Relaxed structures: Pb5Sb

In Pb5Sb, every Sb atom was replaced by P, As or Bi. Each began in the structure of Pb5Sb, and the atoms and the lattice relaxed within its symmetry.

Pb5Sb (R32), relaxed in PBEsol (GPAW):
{"group": "R32", "cell": {"a": 5.961, "c": 17.048}, "sites": [["Pb", "6c", 0, 0, 0.3352], ["Pb", "9e", 0, 0.6628, 0.5], ["Sb", "3a", 0, 0, 0]]}

Pb5As (R32), held on the lattice of Pb5Sb, relaxed in PBEsol (GPAW):
{"group": "R32", "cell": {"a": 5.96, "c": 17.056}, "sites": [["As", "3a", 0, 0, 0], ["Pb", "6c", 0, 0, 0.3357], ["Pb", "9e", 0, 0.6582, 0.5]]}
